Computed properties of Cd2HgCl6 (C2/m)

The starting structure is that of CdCl2 (R-3m), with 1/3 of the Cd replaced by Hg in one ordered arrangement.

Structure relaxed by PBE+D3(BJ) in the program VASP. Also run on that structure: the hybrid HSE06@PBE (GPAW) and GLLB-SC (GPAW). Relaxed separately: the machine-learned potential PET-OMat-S+D3(BJ).

Computing times, on virtual CPUs of a shared server
Method | k-points | One run
PBE+D3(BJ) (VASP) | 7×7×3 | not given
GLLB-SC (GPAW) | 7×7×3 | 4.6 min on 2 CPUs
HSE06@PBE (GPAW) | 4×4×2 | 4.7 min on 4 CPUs
PET-OMat-S+D3(BJ) | n/a | under 1 s on 1 CPU
One run is the wall time to compute the 9-atom cell from scratch, at fixed geometry with those k-points, plus any analysis of its bands, orbitals and charges, which differs between methods.

Spin-orbit coupling is left out of the properties listed below, though the crystal holds Hg.

data_Cd2HgCl6
_symmetry_space_group_name_H-M 'C2/m'
_symmetry_Int_Tables_number 12
_cell_length_a 11.85
_cell_length_b 3.882
_cell_length_c 10.711
_cell_angle_alpha 90
_cell_angle_beta 112.09
_cell_angle_gamma 90
loop_
_atom_site_label
_atom_site_fract_x
_atom_site_fract_y
_atom_site_fract_z
Cl1 0.1697 0 0.0879
Cl2 0.502 0 0.2542
Cl3 0.1681 0 0.5832
Cd1 0.1666 0 0.3349
Hg1 0 0.5 0

Cd has 6 Cl at 2.65 to 2.66 Å; Hg has 6 Cl at 2.70 to 2.71 Å.

Property | Method and value
Band gap (eV) | PBE+D3(BJ) gives 2.55, HSE06@PBE gives 3.82, GLLB-SC gives 4.46
Formation energy (eV/atom) | PBE+D3(BJ) gives −1.010, PET-OMat-S+D3(BJ) gives −1.172
Volume per atom (Å³) | PBE+D3(BJ) gives 25.36, PET-OMat-S+D3(BJ) gives 25.54
Bulk modulus (GPa) | PET-OMat-S+D3(BJ) gives 21
Harmonic-mean electron mass (m_e) | PBE+D3(BJ) gives 0.456, GLLB-SC gives 0.600
Harmonic-mean hole mass (m_e) | GLLB-SC gives 1.73

In PBE+D3(BJ) the gap is indirect; the valence edge is mainly Cl p; the conduction edge is mainly Hg s and Cl p.

At 0 K, PBE+D3(BJ) finds no imaginary vibration at the zone centre.